Relaxed structures: TaVGe

A uniaxial stress strained TaVGe along [100]. Positive strain is tensile. Indices refer to the conventional cell of the ordered crystal (Imma). The atoms and the rest of the lattice relaxed, so that the only stress is the imposed one.

TaVGe (Imma), -0.8% uniaxial strain along [100], relaxed in r2SCAN:
{"group": "Imma", "cell": {"a": 4.903, "b": 5.18, "c": 7.056}, "sites": [["Ge", "4a", 0, 0, 0], ["Ta", "4e", 0, 0.25, 0.3752], ["V", "4d", 0.25, 0.25, 0.75]]}

TaVGe (Imma), -0.8% uniaxial strain along [100], relaxed in PBEsol:
{"group": "Imma", "cell": {"a": 4.852, "b": 5.175, "c": 7.016}, "sites": [["Ge", "4a", 0, 0, 0], ["Ta", "4e", 0, 0.25, 0.3747], ["V", "4d", 0.25, 0.25, 0.75]]}

TaVGe (Imma), -0.8% uniaxial strain along [100], relaxed in HSE06:
{"group": "Imma", "cell": {"a": 4.914, "b": 5.162, "c": 7.027}, "sites": [["Ge", "4a", 0, 0, 0], ["Ta", "4e", 0, 0.25, 0.3768], ["V", "4d", 0.25, 0.25, 0.75]]}

TaVGe (Imma), -1.6% uniaxial strain along [100], relaxed in r2SCAN:
{"group": "Imma", "cell": {"a": 4.863, "b": 5.195, "c": 7.069}, "sites": [["Ge", "4a", 0, 0, 0], ["Ta", "4e", 0, 0.25, 0.3749], ["V", "4d", 0.25, 0.25, 0.75]]}

TaVGe (Imma), -1.6% uniaxial strain along [100], relaxed in PBEsol:
{"group": "Imma", "cell": {"a": 4.813, "b": 5.19, "c": 7.03}, "sites": [["Ge", "4a", 0, 0, 0], ["Ta", "4e", 0, 0.25, 0.3744], ["V", "4d", 0.25, 0.25, 0.75]]}

TaVGe (Imma), -1.6% uniaxial strain along [100], relaxed in HSE06:
{"group": "Imma", "cell": {"a": 4.874, "b": 5.174, "c": 7.039}, "sites": [["Ge", "4a", 0, 0, 0], ["Ta", "4e", 0, 0.25, 0.3766], ["V", "4d", 0.25, 0.25, 0.75]]}

TaVGe (Imma), -2.4% uniaxial strain along [100], relaxed in r2SCAN:
{"group": "Imma", "cell": {"a": 4.824, "b": 5.21, "c": 7.081}, "sites": [["Ge", "4a", 0, 0, 0], ["Ta", "4e", 0, 0.25, 0.3746], ["V", "4d", 0.25, 0.25, 0.75]]}

TaVGe (Imma), -2.4% uniaxial strain along [100], relaxed in PBEsol:
{"group": "Imma", "cell": {"a": 4.774, "b": 5.205, "c": 7.046}, "sites": [["Ge", "4a", 0, 0, 0], ["Ta", "4e", 0, 0.25, 0.3741], ["V", "4d", 0.25, 0.25, 0.75]]}

TaVGe (Imma), -2.4% uniaxial strain along [100], relaxed in r2SCAN+SOC:
{"group": "Imma", "cell": {"a": 4.823, "b": 5.208, "c": 7.081}, "sites": [["Ge", "4a", 0, 0, 0], ["Ta", "4e", 0, 0.25, 0.3747], ["V", "4d", 0.25, 0.25, 0.75]]}

TaVGe (Imma), -2.4% uniaxial strain along [100], relaxed in HSE06:
{"group": "Imma", "cell": {"a": 4.834, "b": 5.186, "c": 7.052}, "sites": [["Ge", "4a", 0, 0, 0], ["Ta", "4e", 0, 0.25, 0.3763], ["V", "4d", 0.25, 0.25, 0.75]]}

TaVGe (Imma), -2.4% uniaxial strain along [100], other dimensions held, relaxed in r2SCAN:
{"group": "Imma", "cell": {"a": 4.824, "b": 5.167, "c": 7.044}, "sites": [["Ge", "4a", 0, 0, 0], ["Ta", "4e", 0, 0.25, 0.3746], ["V", "4d", 0.25, 0.25, 0.75]]}

TaVGe (Imma), -2.4% uniaxial strain along [100], other dimensions held, relaxed in PBEsol:
{"group": "Imma", "cell": {"a": 4.774, "b": 5.162, "c": 7.001}, "sites": [["Ge", "4a", 0, 0, 0], ["Ta", "4e", 0, 0.25, 0.3742], ["V", "4d", 0.25, 0.25, 0.75]]}

TaVGe (Imma), -2.4% uniaxial strain along [100], other dimensions held, relaxed in HSE06:
{"group": "Imma", "cell": {"a": 4.834, "b": 5.148, "c": 7.02}, "sites": [["Ge", "4a", 0, 0, 0], ["Ta", "4e", 0, 0.25, 0.376], ["V", "4d", 0.25, 0.25, 0.75]]}
